Relaxed structures: LaY3Se4

The amount of Sr in LaY3Se4 was varied, by putting it in place of one La atom in cells of 64 and 32 atoms. In each cell the atoms and the lattice relaxed.

LaY3Se4 (Pm-3m), relaxed in r2SCAN (VASP):
{"group": "Pm-3m", "cell": {"a": 5.856}, "sites": [["La", "1a", 0, 0, 0], ["Se", "1b", 0.5, 0.5, 0.5], ["Se", "3d", 0, 0, 0.5], ["Y", "3c", 0, 0.5, 0.5]]}

Sr substituting for La in LaY3Se4 (Pm-3m), 12.5% Sr, relaxed in r2SCAN (VASP):
{"group": "Pm-3m", "cell": {"a": 11.717}, "sites": [["La", "1b", 0.5, 0.5, 0.5], ["La", "3c", 0, 0.5, 0.5], ["La", "3d", 0, 0, 0.5], ["Se", "6e", 0, 0, 0.2487], ["Se", "6f", 0.2499, 0.5, 0.5], ["Se", "8g", 0.25, 0.25, 0.25], ["Se", "12h", 0, 0.2497, 0.5], ["Sr", "1a", 0, 0, 0], ["Y", "12i", 0, 0.2523, 0.2523], ["Y", "12j", 0.2494, 0.2494, 0.5]]}

Sr substituting for La in LaY3Se4 (Pm-3m), 12.5% Sr, relaxed in LDA (VASP):
{"group": "Pm-3m", "cell": {"a": 11.492}, "sites": [["La", "1b", 0.5, 0.5, 0.5], ["La", "3c", 0, 0.5, 0.5], ["La", "3d", 0, 0, 0.5], ["Se", "6e", 0, 0, 0.2486], ["Se", "6f", 0.2499, 0.5, 0.5], ["Se", "8g", 0.25, 0.25, 0.25], ["Se", "12h", 0, 0.2498, 0.5], ["Sr", "1a", 0, 0, 0], ["Y", "12i", 0, 0.2513, 0.2513], ["Y", "12j", 0.2498, 0.2498, 0.5]]}

Sr substituting for La in LaY3Se4 (Pm-3m), 25% Sr, relaxed in r2SCAN (VASP):
{"group": "Im-3m", "cell": {"a": 11.724}, "sites": [["La", "6b", 0, 0, 0.5], ["Se", "8c", 0.25, 0.25, 0.25], ["Se", "12d", 0, 0.25, 0.5], ["Se", "12e", 0, 0, 0.2487], ["Sr", "2a", 0, 0, 0], ["Y", "24h", 0, 0.2538, 0.2538]]}

Sr substituting for La in LaY3Se4 (Pm-3m), 25% Sr, relaxed in LDA (VASP):
{"group": "Im-3m", "cell": {"a": 11.493}, "sites": [["La", "6b", 0, 0, 0.5], ["Se", "8c", 0.25, 0.25, 0.25], ["Se", "12d", 0, 0.25, 0.5], ["Se", "12e", 0, 0, 0.2485], ["Sr", "2a", 0, 0, 0], ["Y", "24h", 0, 0.2524, 0.2524]]}
